Relaxed structures: BaSn2Ge2

In BaSn2Ge2, one Ba atom in 5 was replaced by Ca, Sr or Cs. All runs used one cell of 25 atoms, in which the atoms and the lattice relaxed.

BaSn2Ge2 (I4/mmm), relaxed in r2SCAN:
{"group": "I4/mmm", "cell": {"a": 5.023, "c": 11.337}, "sites": [["Ba", "2a", 0, 0, 0], ["Ge", "4e", 0, 0, 0.3749], ["Sn", "4d", 0, 0.5, 0.25]]}

BaSn2Ge2 (I4/mmm), relaxed in PBEsol:
{"group": "I4/mmm", "cell": {"a": 4.959, "c": 11.221}, "sites": [["Ba", "2a", 0, 0, 0], ["Ge", "4e", 0, 0, 0.3791], ["Sn", "4d", 0, 0.5, 0.25]]}

BaSn2Ge2 (I4/mmm), relaxed in r2SCAN+SOC:
{"group": "I4/mmm", "cell": {"a": 5.025, "c": 11.327}, "sites": [["Ba", "2a", 0, 0, 0], ["Ge", "4e", 0, 0, 0.3753], ["Sn", "4d", 0, 0.5, 0.25]]}

BaSn2Ge2 (I4/mmm), relaxed in HSE03:
{"group": "I4/mmm", "cell": {"a": 5.023, "c": 11.356}, "sites": [["Ba", "2a", 0, 0, 0], ["Ge", "4e", 0, 0, 0.3761], ["Sn", "4d", 0, 0.5, 0.25]]}

BaSn2Ge2 (I4/mmm), relaxed in HSE06:
{"group": "I4/mmm", "cell": {"a": 5.016, "c": 11.352}, "sites": [["Ba", "2a", 0, 0, 0], ["Ge", "4e", 0, 0, 0.3757], ["Sn", "4d", 0, 0.5, 0.25]]}

Ca substituting for Ba in BaSn2Ge2 (I4/mmm), 1 in 5, relaxed in r2SCAN:
{"group": "I4/m", "cell": {"a": 11.436, "c": 10.76}, "sites": [["Ba", "8h", 0.0985, 0.7143, 0.5], ["Ca", "2a", 0, 0, 0], ["Ge", "4e", 0, 0, 0.3645], ["Ge", "16i", 0.1196, 0.6841, 0.1273], ["Sn", "4d", 0, 0.5, 0.25], ["Sn", "16i", 0.0885, 0.195, 0.2244]]}

Ca substituting for Ba in BaSn2Ge2 (I4/mmm), 1 in 5, relaxed in PBEsol:
{"group": "I4/m", "cell": {"a": 11.133, "c": 11.025}, "sites": [["Ba", "8h", 0.1, 0.7039, 0.5], ["Ca", "2a", 0, 0, 0], ["Ge", "4e", 0, 0, 0.3779], ["Ge", "16i", 0.106, 0.696, 0.1213], ["Sn", "4d", 0, 0.5, 0.25], ["Sn", "16i", 0.0952, 0.1967, 0.2412]]}

Ca substituting for Ba in BaSn2Ge2 (I4/mmm), 1 in 5, relaxed in r2SCAN+SOC:
{"group": "I4/m", "cell": {"a": 11.468, "c": 10.688}, "sites": [["Ba", "8h", 0.0978, 0.7164, 0.5], ["Ca", "2a", 0, 0, 0], ["Ge", "4e", 0, 0, 0.3619], ["Ge", "16i", 0.1209, 0.6829, 0.1281], ["Sn", "4d", 0, 0.5, 0.25], ["Sn", "16i", 0.0886, 0.1949, 0.2223]]}

Ca substituting for Ba in BaSn2Ge2 (I4/mmm), 1 in 5, relaxed in HSE03:
{"group": "I4/m", "cell": {"a": 11.296, "c": 11.091}, "sites": [["Ba", "8h", 0.1, 0.7049, 0.5], ["Ca", "2a", 0, 0, 0], ["Ge", "4e", 0, 0, 0.3737], ["Ge", "16i", 0.1074, 0.6947, 0.1237], ["Sn", "4d", 0, 0.5, 0.25], ["Sn", "16i", 0.0942, 0.1965, 0.2393]]}

Ca substituting for Ba in BaSn2Ge2 (I4/mmm), 1 in 5, relaxed in HSE06:
{"group": "I4/m", "cell": {"a": 11.278, "c": 11.091}, "sites": [["Ba", "8h", 0.0998, 0.7049, 0.5], ["Ca", "2a", 0, 0, 0], ["Ge", "4e", 0, 0, 0.373], ["Ge", "16i", 0.1071, 0.6948, 0.124], ["Sn", "4d", 0, 0.5, 0.25], ["Sn", "16i", 0.0945, 0.1967, 0.2394]]}

Sr substituting for Ba in BaSn2Ge2 (I4/mmm), 1 in 5, relaxed in r2SCAN:
{"group": "I4/m", "cell": {"a": 11.265, "c": 11.193}, "sites": [["Ba", "8h", 0.0997, 0.7025, 0.5], ["Ge", "4e", 0, 0, 0.3732], ["Ge", "16i", 0.1028, 0.6981, 0.1245], ["Sn", "4d", 0, 0.5, 0.25], ["Sn", "16i", 0.0975, 0.1982, 0.2452], ["Sr", "2a", 0, 0, 0]]}

Sr substituting for Ba in BaSn2Ge2 (I4/mmm), 1 in 5, relaxed in PBEsol:
{"group": "I4/m", "cell": {"a": 11.101, "c": 11.149}, "sites": [["Ba", "8h", 0.1, 0.7013, 0.5], ["Ge", "4e", 0, 0, 0.3792], ["Ge", "16i", 0.1016, 0.6993, 0.1207], ["Sn", "4d", 0, 0.5, 0.25], ["Sn", "16i", 0.0983, 0.1986, 0.2473], ["Sr", "2a", 0, 0, 0]]}

Sr substituting for Ba in BaSn2Ge2 (I4/mmm), 1 in 5, relaxed in r2SCAN+SOC:
{"group": "I4/m", "cell": {"a": 11.28, "c": 11.167}, "sites": [["Ba", "8h", 0.0998, 0.7024, 0.5], ["Ge", "4e", 0, 0, 0.3732], ["Ge", "16i", 0.103, 0.698, 0.1242], ["Sn", "4d", 0, 0.5, 0.25], ["Sn", "16i", 0.0974, 0.1981, 0.245], ["Sr", "2a", 0, 0, 0]]}

Sr substituting for Ba in BaSn2Ge2 (I4/mmm), 1 in 5, relaxed in HSE03:
{"group": "I4/m", "cell": {"a": 11.25, "c": 11.254}, "sites": [["Ba", "8h", 0.0998, 0.7017, 0.5], ["Ge", "4e", 0, 0, 0.3755], ["Ge", "16i", 0.1018, 0.6991, 0.1235], ["Sn", "4d", 0, 0.5, 0.25], ["Sn", "16i", 0.0981, 0.1985, 0.2467], ["Sr", "2a", 0, 0, 0]]}

Sr substituting for Ba in BaSn2Ge2 (I4/mmm), 1 in 5, relaxed in HSE06:
{"group": "I4/m", "cell": {"a": 11.237, "c": 11.246}, "sites": [["Ba", "8h", 0.0998, 0.7018, 0.5], ["Ge", "4e", 0, 0, 0.375], ["Ge", "16i", 0.1018, 0.699, 0.1238], ["Sn", "4d", 0, 0.5, 0.25], ["Sn", "16i", 0.0981, 0.1985, 0.2466], ["Sr", "2a", 0, 0, 0]]}

Cs substituting for Ba in BaSn2Ge2 (I4/mmm), 1 in 5, relaxed in r2SCAN:
{"group": "I4/m", "cell": {"a": 11.199, "c": 11.525}, "sites": [["Ba", "8h", 0.1019, 0.6986, 0.5], ["Cs", "2a", 0, 0, 0], ["Ge", "4e", 0, 0, 0.3818], ["Ge", "16i", 0.1009, 0.6994, 0.1252], ["Sn", "4d", 0, 0.5, 0.25], ["Sn", "16i", 0.0997, 0.2027, 0.2516]]}

Cs substituting for Ba in BaSn2Ge2 (I4/mmm), 1 in 5, relaxed in PBEsol:
{"group": "I4/m", "cell": {"a": 11.066, "c": 11.379}, "sites": [["Ba", "8h", 0.1011, 0.6996, 0.5], ["Cs", "2a", 0, 0, 0], ["Ge", "4e", 0, 0, 0.3819], ["Ge", "16i", 0.1015, 0.6986, 0.1206], ["Sn", "4d", 0, 0.5, 0.25], ["Sn", "16i", 0.0996, 0.2021, 0.2501]]}

Cs substituting for Ba in BaSn2Ge2 (I4/mmm), 1 in 5, relaxed in r2SCAN+SOC:
{"group": "I4/m", "cell": {"a": 11.22, "c": 11.488}, "sites": [["Ba", "8h", 0.1017, 0.6986, 0.5], ["Cs", "2a", 0, 0, 0], ["Ge", "4e", 0, 0, 0.3825], ["Ge", "16i", 0.0998, 0.7001, 0.1255], ["Sn", "4d", 0, 0.5, 0.25], ["Sn", "16i", 0.1004, 0.2029, 0.2524]]}

Cs substituting for Ba in BaSn2Ge2 (I4/mmm), 1 in 5, relaxed in HSE03:
{"group": "I4/m", "cell": {"a": 11.195, "c": 11.553}, "sites": [["Ba", "8h", 0.1017, 0.6988, 0.5], ["Cs", "2a", 0, 0, 0], ["Ge", "4e", 0, 0, 0.3813], ["Ge", "16i", 0.1013, 0.699, 0.1235], ["Sn", "4d", 0, 0.5, 0.25], ["Sn", "16i", 0.0996, 0.2024, 0.251]]}

Cs substituting for Ba in BaSn2Ge2 (I4/mmm), 1 in 5, relaxed in HSE06:
{"group": "I4/m", "cell": {"a": 11.176, "c": 11.553}, "sites": [["Ba", "8h", 0.1017, 0.6987, 0.5], ["Cs", "2a", 0, 0, 0], ["Ge", "4e", 0, 0, 0.3813], ["Ge", "16i", 0.1013, 0.6991, 0.1239], ["Sn", "4d", 0, 0.5, 0.25], ["Sn", "16i", 0.0995, 0.2024, 0.251]]}
